Relaxed structures: W3Re

Biaxial strain was applied to W3Re in the (001) plane. Positive strain is tensile. Indices refer to the conventional cell of the ordered crystal (P2/m). On the cubic axes of the simpler crystal in which W and Re aren't told apart, (001) is of the type {211}. The atoms and the rest of the lattice relaxed, so that the only stress is the imposed one.

W3Re (P2/m), -1% biaxial strain in the (001) plane, relaxed in PBEsol (GPAW):
{"group": "P2/m", "cell": {"a": 2.693, "b": 4.391, "c": 5.237, "beta": 99.93}, "sites": [["Re", "1g", 0.5, 0, 0.5], ["W", "1a", 0, 0, 0], ["W", "2n", 0.2462, 0.5, 0.7495]]}

W3Re (P2/m), +1% biaxial strain in the (001) plane, relaxed in PBEsol (GPAW):
{"group": "P2/m", "cell": {"a": 2.747, "b": 4.479, "c": 5.151, "beta": 100.2}, "sites": [["Re", "1g", 0.5, 0, 0.5], ["W", "1a", 0, 0, 0], ["W", "2n", 0.2461, 0.5, 0.7497]]}

W3Re (P2/m), +2% biaxial strain in the (001) plane, relaxed in PBEsol (GPAW):
{"group": "P2/m", "cell": {"a": 2.774, "b": 4.524, "c": 5.111, "beta": 100.3}, "sites": [["Re", "1g", 0.5, 0, 0.5], ["W", "1a", 0, 0, 0], ["W", "2n", 0.2463, 0.5, 0.7499]]}

W3Re (P2/m), +2% biaxial strain in the (001) plane, other dimensions held, relaxed in PBEsol (GPAW):
{"group": "P2/m", "cell": {"a": 2.774, "b": 4.524, "c": 5.196, "beta": 100.27}, "sites": [["Re", "1g", 0.5, 0, 0.5], ["W", "1a", 0, 0, 0], ["W", "2n", 0.2461, 0.5, 0.7497]]}
